Computed properties of Mg6HgO7 (I4/mmm)

Mg6HgO7 was built from Mg6ZnO7 (I4/mmm; itself made from MgO by substitution) by replacing Zn by Hg.

We optimised the atoms and lattice with plane-wave r2SCAN in VASP, keeping the symmetry. For comparison we relaxed it with PBEsol (VASP) and the machine-learned potential SevenNet-0.

Computing times, on virtual CPUs of a shared Intel Xeon server
Method | k-points | One run
r2SCAN (VASP) | 11×11×11 | 3.9 min on 12 CPUs
PBEsol (VASP) | 11×11×11 | 3.6 min on 2 CPUs
v2-sregTM (VASP) | 11×11×11 | 4.2 min on 6 CPUs
r2SCAN+rVV10 (VASP) | 11×11×11 | 11 min on 6 CPUs
HSE06 (VASP) | 10×10×10 | 3.7 h on 16 CPUs
SevenNet-0 | n/a | under 1 s on 1 CPU
One run is the wall time to compute the 14-atom cell from scratch, at fixed geometry with those k-points, plus any analysis of its bands, orbitals and charges, which differs between methods. HSE06 (VASP) takes its exact exchange from every second k-point along each axis.

A machine-learned potential finds that this structure, once disturbed, distorts and gains at least 46 meV per atom. The density of states is a broadened average over interpolated bands, and can be 20% or more from the value at the Fermi level itself.

The crystal is tetragonal, I4/mmm (No. 139), with a = 3.064 Å, c = 30.959 Å. Its sites are O 4e (0, 0, 0.3499), 4e (0, 0, 0.0838), 2b (0, 0, 1/2), 4e (0, 0, 0.2168); Mg 4e (0, 0, 0.2833), 4e (0, 0, 0.1503), 4e (0, 0, 0.4168); Hg 2a (0, 0, 0).

Formation energy (eV/atom): r2SCAN gives −2.524, PBEsol gives −2.357, SevenNet-0 gives −2.279
Volume per atom (Å³): r2SCAN gives 10.38, PBEsol gives 10.40, SevenNet-0 gives 10.72
Bulk modulus (GPa): PBEsol gives 143, SevenNet-0 gives 150
Density of states within 0.4 eV of E_F (states/eV per atom): r2SCAN gives 0.03, PBEsol gives 0.03
Shear modulus (GPa): PBEsol gives 76, SevenNet-0 gives 63
Debye temperature from elasticity (K): PBEsol gives 578, SevenNet-0 gives 534
Highest phonon at Γ (cm⁻¹): PBEsol gives 668, SevenNet-0 gives 597

It has no band gap in r2SCAN. It has none in HSE06 either.

At 0 K, PBEsol finds it unstable, with imaginary vibration at the zone centre (down to 134i cm⁻¹).